Relaxed structures: Mo3Ru6Co

Biaxial strain was applied to Mo3Ru6Co in the (0001) plane. Positive strain is tensile. The atoms and the rest of the lattice relaxed, so that the only stress is the imposed one.

Mo3Ru6Co (P3m1), -0.75% biaxial strain in the (0001) plane, spin-polarized, relaxed in PBEsol:
{"group": "P3m1", "cell": {"a": 2.689, "c": 21.673}, "sites": [["Co", "1b", "1/3", "2/3", 0.6544], ["Mo", "1b", "1/3", "2/3", 0.4609], ["Mo", "1c", "2/3", "1/3", 0.347], ["Mo", "1c", "2/3", "1/3", 0.9467], ["Ru", "1b", "1/3", "2/3", 0.049], ["Ru", "1b", "1/3", "2/3", 0.2457], ["Ru", "1b", "1/3", "2/3", 0.8431], ["Ru", "1c", "2/3", "1/3", 0.147], ["Ru", "1c", "2/3", "1/3", 0.5604], ["Ru", "1c", "2/3", "1/3", 0.7458]]}

Mo3Ru6Co (P3m1), -1.5% biaxial strain in the (0001) plane, spin-polarized, relaxed in PBEsol:
{"group": "P3m1", "cell": {"a": 2.669, "c": 21.784}, "sites": [["Co", "1b", "1/3", "2/3", 0.6544], ["Mo", "1b", "1/3", "2/3", 0.4609], ["Mo", "1c", "2/3", "1/3", 0.3471], ["Mo", "1c", "2/3", "1/3", 0.9466], ["Ru", "1b", "1/3", "2/3", 0.049], ["Ru", "1b", "1/3", "2/3", 0.2454], ["Ru", "1b", "1/3", "2/3", 0.8431], ["Ru", "1c", "2/3", "1/3", 0.147], ["Ru", "1c", "2/3", "1/3", 0.5607], ["Ru", "1c", "2/3", "1/3", 0.7459]]}

Mo3Ru6Co (P3m1), -2.25% biaxial strain in the (0001) plane, spin-polarized, relaxed in PBEsol:
{"group": "P3m1", "cell": {"a": 2.648, "c": 21.894}, "sites": [["Co", "1b", "1/3", "2/3", 0.6545], ["Mo", "1b", "1/3", "2/3", 0.4609], ["Mo", "1c", "2/3", "1/3", 0.3471], ["Mo", "1c", "2/3", "1/3", 0.9465], ["Ru", "1b", "1/3", "2/3", 0.0491], ["Ru", "1b", "1/3", "2/3", 0.2451], ["Ru", "1b", "1/3", "2/3", 0.843], ["Ru", "1c", "2/3", "1/3", 0.1469], ["Ru", "1c", "2/3", "1/3", 0.5609], ["Ru", "1c", "2/3", "1/3", 0.7459]]}

Mo3Ru6Co (P3m1), -2.25% biaxial strain in the (0001) plane, other dimensions held, spin-polarized, relaxed in PBEsol:
{"group": "P3m1", "cell": {"a": 2.648, "c": 21.563}, "sites": [["Co", "1b", "1/3", "2/3", 0.6542], ["Mo", "1b", "1/3", "2/3", 0.4608], ["Mo", "1c", "2/3", "1/3", 0.3475], ["Mo", "1c", "2/3", "1/3", 0.9464], ["Ru", "1b", "1/3", "2/3", 0.0489], ["Ru", "1b", "1/3", "2/3", 0.2458], ["Ru", "1b", "1/3", "2/3", 0.843], ["Ru", "1c", "2/3", "1/3", 0.1471], ["Ru", "1c", "2/3", "1/3", 0.5609], ["Ru", "1c", "2/3", "1/3", 0.7454]]}
